Relaxed structures: InGaAsBi

One point defect at a time was put into InGaAsBi: Ga vacancy; Bi vacancy; As-on-Bi antisite. The perfect cell has 28 atoms. Its lattice was held, and the atoms relaxed.

A neutral Ga vacancy in InGaAsBi (R3m), 28-atom cell, relaxed in PBE (GPAW):
{"group": "R3", "cell": {"a": 11.795, "c": 21.83}, "sites": [["As", "3a", 0, 0, 0.1037], ["As", "9b", 0.0486, 0.2406, 0.7882], ["As", "9b", 0.1421, 0.7164, 0.1227], ["Bi", "3a", 0, 0, 0.6287], ["Bi", "9b", 0.0553, 0.2429, 0.2944], ["Bi", "9b", 0.1709, 0.7029, 0.6319], ["Ga", "9b", 0.0608, 0.2492, 0.6739], ["Ga", "9b", 0.1433, 0.7235, 0.0083], ["In", "3a", 0, 0, 0.4922], ["In", "9b", 0.0438, 0.2242, 0.1581], ["In", "9b", 0.1438, 0.7141, 0.4955]]}

A neutral Bi vacancy in InGaAsBi (R3m), 28-atom cell, relaxed in PBE (GPAW):
{"group": "R3", "cell": {"a": 11.795, "c": 21.83}, "sites": [["As", "3a", 0, 0, 0.837], ["As", "9b", 0.0473, 0.232, 0.5026], ["As", "9b", 0.1378, 0.7144, 0.8337], ["Bi", "9b", 0.0604, 0.255, 0.0098], ["Bi", "9b", 0.1461, 0.7335, 0.3483], ["Ga", "3a", 0, 0, 0.7223], ["Ga", "9b", 0.0316, 0.1786, 0.3884], ["Ga", "9b", 0.1474, 0.7243, 0.7175], ["In", "3a", 0, 0, 0.1838], ["In", "9b", 0.0447, 0.2397, 0.8739], ["In", "9b", 0.1461, 0.7149, 0.2138]]}

A neutral As-on-Bi antisite in InGaAsBi (R3m), 28-atom cell, relaxed in PBE (GPAW):
{"group": "R3", "cell": {"a": 11.795, "c": 21.83}, "sites": [["As", "3a", 0, 0, 0.3435], ["As", "3a", 0, 0, 0.835], ["As", "9b", 0.0458, 0.2343, 0.4999], ["As", "9b", 0.1449, 0.7139, 0.8371], ["Bi", "9b", 0.0518, 0.2424, 0.0089], ["Bi", "9b", 0.1417, 0.7174, 0.3439], ["Ga", "3a", 0, 0, 0.7207], ["Ga", "9b", 0.0431, 0.2207, 0.3847], ["Ga", "9b", 0.1468, 0.7176, 0.7218], ["In", "3a", 0, 0, 0.2161], ["In", "9b", 0.046, 0.2386, 0.8732], ["In", "9b", 0.1421, 0.7127, 0.2087]]}
